Crystal record: In6AlP2As5 (R3m)

The starting structure is that of InAs (F-43m), with 1/7 of the In replaced by Al and 2/7 of the As replaced by P in one ordered arrangement.

We optimised the atoms and lattice with plane-wave r2SCAN in our DFT code, keeping the symmetry. For comparison we relaxed it with PBEsol (our DFT code) and the machine-learned potential MACE-MPA-0.

Computing times, on virtual CPUs of a shared AMD EPYC server
Method | k-points | One run
r2SCAN (our DFT code) | 7×7×7 | 3.2 min on 2 CPUs
r2SCAN (VASP) | 7×7×7 | not given
PBEsol (our DFT code) | 7×7×7 | 3.1 min on 1 CPU
SCAN+rVV10 (VASP) | 7×7×7 | not given
r2SCAN+SOC (our DFT code) | 7×7×7 | 3.4 min on 6 CPUs
HSE06 (our DFT code) | 3×3×3 | 2.1 min on 2 CPUs
MACE-MPA-0 | n/a | under 1 s on 1 CPU
One run is the wall time to compute the 14-atom cell from scratch, at fixed geometry with those k-points, plus any analysis of its bands, orbitals and charges, which differs between methods. Semilocal runs correct the energies, forces and stresses of HSE06 (our DFT code) for a coarse k-mesh, and a single run's time leaves them out.

The formation energy's elemental references include orthorhombic P. The hardness isn't simulated, but is estimated as 0.151 times the shear modulus, by Teter's empirical rule. In tests on known covalent crystals, that was typically within 20% of the measured hardness, and at times 50% off. It leaves out the hardening of real samples by alloying, dopants and other defects.

The crystal is trigonal, R3m (No. 160, hexagonal axes), with a = 4.234 Å, c = 72.639 Å. Its sites are Al 3a (0, 0, 0.9654); P 3a (0, 0, 0.9980), 3a (0, 0, 0.1427); As 3a (0, 0, 0.7123), 3a (0, 0, 0.4280), 3a (0, 0, 0.8571), 3a (0, 0, 0.5728), 3a (0, 0, 0.2889); In 3a (0, 0, 0.6760), 3a (0, 0, 0.3917), 3a (0, 0, 0.1075), 3a (0, 0, 0.8207), 3a (0, 0, 0.5365), 3a (0, 0, 0.2523). Al has 3 As at 2.55 and 1 P at 2.36 Å.

At 0 K, PBEsol finds no imaginary vibration at the zone centre.

Formation energy (eV/atom): r2SCAN gives −0.412, PBEsol gives −0.225, MACE-MPA-0 gives −0.265
Bulk modulus (GPa): PBEsol gives 60, MACE-MPA-0 gives 59
Vickers hardness estimate (GPa): PBEsol gives 4.4, MACE-MPA-0 gives 3.5
Shear modulus (GPa): PBEsol gives 29, MACE-MPA-0 gives 23